Tl2Cu2TiSe4 (C2/m)

This crystal was built from Tl2Cu2HfSe4 (C2/m) by replacing Hf by Ti.

We optimised the atoms and lattice with plane-wave r2SCAN in VASP, keeping the symmetry. For comparison we relaxed it with PBEsol (VASP) and the machine-learned potential SevenNet-0.

Computing times, on virtual CPUs of a shared Intel Xeon server
Method | k-points | One run
r2SCAN (VASP) | 8×8×4 | not given
r2SCAN (GPAW) | 8×8×4 | 11 min on 8 CPUs
PBEsol (VASP) | 8×8×4 | not given
HSE06 (VASP) | 8×8×4 | not given
SevenNet-0 | n/a | under 1 s on 1 CPU
One run is the wall time to compute the 9-atom cell from scratch, at fixed geometry with those k-points, plus any analysis of its bands, orbitals and charges, which differs between methods. HSE06 (VASP) takes its exact exchange from every second k-point along each axis.

The density of states is a broadened average over interpolated bands, and can be 20% or more from the value at the Fermi level itself.

The crystal is monoclinic (C2/m). Its primitive cell in fractional coordinates:
a, b, c = 3.817, 7.367, 7.881 Å; α, β, γ = 108.08°, 90°, 105.01°
Cu 0.6841 0.3682 0.9832
Cu 0.3159 0.6318 0.0168
Se 0.8092 0.6183 0.8199
Se 0.1908 0.3817 0.1801
Se 0.5161 0.0322 0.783
Se 0.4839 0.9678 0.217
Ti 0 0 0
Tl 0.8631 0.7261 0.4264
Tl 0.1369 0.2739 0.5736

At 0 K, SevenNet-0 finds it unstable, with imaginary vibration at the zone centre (down to 92i cm⁻¹).

Method | Formation energy (eV/atom) | Volume per atom (Å³) | Bulk modulus (GPa) | Density of states at E_F (states/eV per atom)
r2SCAN | −0.677 | 22.52 | n/a | 0.15
PBEsol | −0.558 | 21.40 | n/a | 0.19
SevenNet-0 | −0.581 | 23.04 | 21 | n/a

It has no band gap in r2SCAN.